Relaxed structures: CsCl

The outermost plane of Cl on both faces of a (110) film of CsCl was replaced by F, Br or I. The film has 10 atoms in its cell. They relaxed, at the in-plane lattice that an earlier step gave it.

A (110) film of CsCl, about 14 Å thick, relaxed in PBEsol (GPAW):
10
Lattice="4.0683 0 0 0 5.7535 0 0 0 24.5072" pbc="T T F"
Cl 2.034 0 6.537
Cs 0 2.877 6.532
Cs 0 0 9.363
Cl 2.034 2.877 9.352
Cl 2.034 0 12.254
Cs 0 2.877 12.254
Cs 0 0 15.144
Cl 2.034 2.877 15.155
Cl 2.034 0 17.97
Cs 0 2.877 17.975

A (110) film of CsCl, about 14 Å thick, relaxed in PBE (our DFT code):
10
Lattice="4.0683 0 0 0 5.7535 0 0 0 24.5072" pbc="T T F"
Cl 2.034 0 6.205
Cs 0 2.877 6.192
Cs 0 0 9.193
Cl 2.034 2.877 9.181
Cl 2.034 0 12.254
Cs 0 2.877 12.254
Cs 0 0 15.314
Cl 2.034 2.877 15.326
Cl 2.034 0 18.302
Cs 0 2.877 18.315

A (110) film of CsCl, about 14 Å thick, relaxed in r2SCAN+D4 (our DFT code):
10
Lattice="4.0683 0 0 0 5.7535 0 0 0 24.5072" pbc="T T F"
Cl 2.034 0 6.407
Cs 0 2.877 6.395
Cs 0 0 9.306
Cl 2.034 2.877 9.293
Cl 2.034 0 12.254
Cs 0 2.877 12.254
Cs 0 0 15.201
Cl 2.034 2.877 15.214
Cl 2.034 0 18.1
Cs 0 2.877 18.113

A (110) film of CsCl, about 14 Å thick, relaxed in LDA (SIESTA):
10
Lattice="4.0683 0 0 0 5.7535 0 0 0 24.5072" pbc="T T F"
Cl 2.034 0 6.828
Cs 0 2.877 6.812
Cs 0 0 9.51
Cl 2.034 2.877 9.493
Cl 2.034 0 12.254
Cs 0 2.877 12.254
Cs 0 0 14.998
Cl 2.034 2.877 15.014
Cl 2.034 0 17.68
Cs 0 2.877 17.695

A (110) film of CsCl, about 14 Å thick, with F for the outermost Cl, relaxed in PBEsol (GPAW):
10
Lattice="4.0683 0 0 0 5.7535 0 0 0 24.4093" pbc="T T F"
Cs 0 2.877 6.733
F 2.034 0 7.013
Cs 0 0 9.22
Cl 2.034 2.877 9.332
Cl 2.034 0 12.205
Cs 0 2.877 12.205
Cl 2.034 2.877 15.077
Cs 0 0 15.189
F 2.034 0 17.396
Cs 0 2.877 17.676

A (110) film of CsCl, about 14 Å thick, with F for the outermost Cl, relaxed in PBE (our DFT code):
10
Lattice="4.0683 0 0 0 5.7535 0 0 0 24.4093" pbc="T T F"
Cs 0 2.877 6.431
F 2.034 0 6.7
Cs 0 0 9.052
Cl 2.034 2.877 9.155
Cl 2.034 0 12.205
Cs 0 2.877 12.205
Cl 2.034 2.877 15.254
Cs 0 0 15.357
F 2.034 0 17.709
Cs 0 2.877 17.978

A (110) film of CsCl, about 14 Å thick, with F for the outermost Cl, relaxed in LDA (SIESTA):
10
Lattice="4.0683 0 0 0 5.7535 0 0 0 24.4093" pbc="T T F"
Cs 0 2.877 7.017
F 2.034 0 7.338
Cs 0 0 9.364
Cl 2.034 2.877 9.487
Cl 2.034 0 12.205
Cs 0 2.877 12.205
Cl 2.034 2.877 14.923
Cs 0 0 15.045
F 2.034 0 17.071
Cs 0 2.877 17.393

A (110) film of CsCl, about 14 Å thick, with Br for the outermost Cl, relaxed in PBEsol (GPAW):
10
Lattice="4.0683 0 0 0 5.7535 0 0 0 24.4093" pbc="T T F"
Br 2.034 0 6.32
Cs 0 2.877 6.421
Cs 0 0 9.329
Cl 2.034 2.877 9.299
Cl 2.034 0 12.205
Cs 0 2.877 12.205
Cs 0 0 15.08
Cl 2.034 2.877 15.111
Cs 0 2.877 17.989
Br 2.034 0 18.09

A (110) film of CsCl, about 14 Å thick, with Br for the outermost Cl, relaxed in PBE (our DFT code):
10
Lattice="4.0683 0 0 0 5.7535 0 0 0 24.4093" pbc="T T F"
Br 2.034 0 5.974
Cs 0 2.877 6.07
Cl 2.034 2.877 9.131
Cs 0 0 9.158
Cl 2.034 0 12.205
Cs 0 2.877 12.205
Cs 0 0 15.251
Cl 2.034 2.877 15.278
Cs 0 2.877 18.339
Br 2.034 0 18.435

A (110) film of CsCl, about 14 Å thick, with Br for the outermost Cl, relaxed in LDA (SIESTA):
10
Lattice="4.0683 0 0 0 5.7535 0 0 0 24.4093" pbc="T T F"
Br 2.034 0 6.608
Cs 0 2.877 6.698
Cl 2.034 2.877 9.434
Cs 0 0 9.474
Cl 2.034 0 12.205
Cs 0 2.877 12.205
Cs 0 0 14.935
Cl 2.034 2.877 14.975
Cs 0 2.877 17.711
Br 2.034 0 17.801

A (110) film of CsCl, about 14 Å thick, with I for the outermost Cl, relaxed in PBEsol (GPAW):
10
Lattice="4.0683 0 0 0 5.7535 0 0 0 24.4093" pbc="T T F"
I 2.034 0 5.996
Cs 0 2.877 6.434
Cs 0 0 9.323
Cl 2.034 2.877 9.319
Cl 2.034 0 12.205
Cs 0 2.877 12.205
Cs 0 0 15.086
Cl 2.034 2.877 15.09
Cs 0 2.877 17.975
I 2.034 0 18.414

A (110) film of CsCl, about 14 Å thick, with I for the outermost Cl, relaxed in PBE (our DFT code):
10
Lattice="4.0683 0 0 0 5.7535 0 0 0 24.4093" pbc="T T F"
I 2.034 0 5.586
Cs 0 2.877 6.112
Cs 0 0 9.145
Cl 2.034 2.877 9.163
Cl 2.034 0 12.205
Cs 0 2.877 12.205
Cl 2.034 2.877 15.247
Cs 0 0 15.264
Cs 0 2.877 18.297
I 2.034 0 18.823

A (110) film of CsCl, about 14 Å thick, with I for the outermost Cl, relaxed in r2SCAN+D4 (our DFT code):
10
Lattice="4.0683 0 0 0 5.7535 0 0 0 24.4093" pbc="T T F"
I 2.034 0 5.818
Cs 0 2.877 6.329
Cs 0 0 9.256
Cl 2.034 2.877 9.271
Cl 2.034 0 12.205
Cs 0 2.877 12.205
Cl 2.034 2.877 15.138
Cs 0 0 15.153
Cs 0 2.877 18.08
I 2.034 0 18.591

A (110) film of CsCl, about 14 Å thick, with I for the outermost Cl, relaxed in LDA (SIESTA):
10
Lattice="4.0683 0 0 0 5.7535 0 0 0 24.4093" pbc="T T F"
I 2.034 0 6.31
Cs 0 2.877 6.69
Cl 2.034 2.877 9.45
Cs 0 0 9.476
Cl 2.034 0 12.205
Cs 0 2.877 12.205
Cs 0 0 14.933
Cl 2.034 2.877 14.959
Cs 0 2.877 17.719
I 2.034 0 18.099
